Computed properties of HfAgAu3 (Amm2)

This crystal was derived from NbAu4 (I4/mmm) by replacing Nb by Hf, then replacing 25% of the Au by Ag in an ordered pattern.

Our DFT code relaxed the cell in r2SCAN, with our DFT code's soft PAW datasets, plane waves to 500 eV, Gaussian smearing of 0.1 eV. A copy was also relaxed with the hybrid HSE06 (our DFT code), PBEsol (VASP) and the machine-learned potential PET-MAD-S 1.6.

Computing times, on virtual CPUs of a shared AMD EPYC server
Method | k-points | One run
r2SCAN (our DFT code) | 6×6×6 | 3 min on 1 CPU
PBEsol (VASP) | 6×6×6 | not given
r2SCAN+SOC (our DFT code) | 6×6×6 | 3.6 min on 4 CPUs
HSE06 (our DFT code) | 6×6×6 | 1.9 min on 8 CPUs
PET-MAD-S 1.6 | n/a | under 1 s on 1 CPU
One run is the wall time to compute the 10-atom cell from scratch, at fixed geometry with those k-points, plus any analysis of its bands, orbitals and charges, which differs between methods.

HSE06 tends to make a metal's bands too wide and its moments too large, so a GGA is often nearer to measurement. The density of states is a broadened average over interpolated bands, and can be 20% or more from the value at the Fermi level itself.

The crystal is orthorhombic (Amm2). Its primitive cell in POSCAR format:
HfAgAu3
1.0
-3.5471 3.5471 0
-3.5429 -3.5429 0
1.7714 1.7714 7.2272
Hf Au Ag
2 6 2
Direct
0 0.9978 0.9955
0.5 0.5006 0.0012
0 0.198 0.396
0.5 0.6972 0.3944
0 0.8025 0.6051
0 0.4054 0.8108
0.5 0.8981 0.7962
0.5 0.097 0.194
0.5 0.2972 0.5945
0 0.6062 0.2124

Property | Method and value
Formation energy (eV/atom) | r2SCAN gives −0.287, HSE06 gives −0.260, PBEsol gives −0.305, PET-MAD-S 1.6 gives −0.264
Volume per atom (Å³) | r2SCAN gives 18.16, HSE06 gives 18.24, PBEsol gives 17.61, PET-MAD-S 1.6 gives 18.29
Bulk modulus (GPa) | PET-MAD-S 1.6 gives 124
Density of states within 0.4 eV of E_F (states/eV per atom) | r2SCAN gives 0.42, HSE06 gives 0.35, PBEsol gives 0.43

It has no band gap in r2SCAN. It has none in HSE06 either.

At 0 K, PET-MAD-S 1.6 finds no imaginary vibration in a supercell of 80 atoms. Its r2SCAN energy of mixing from HfAu4 and HfAg4 in the I4/mmm structure is −29 meV/atom.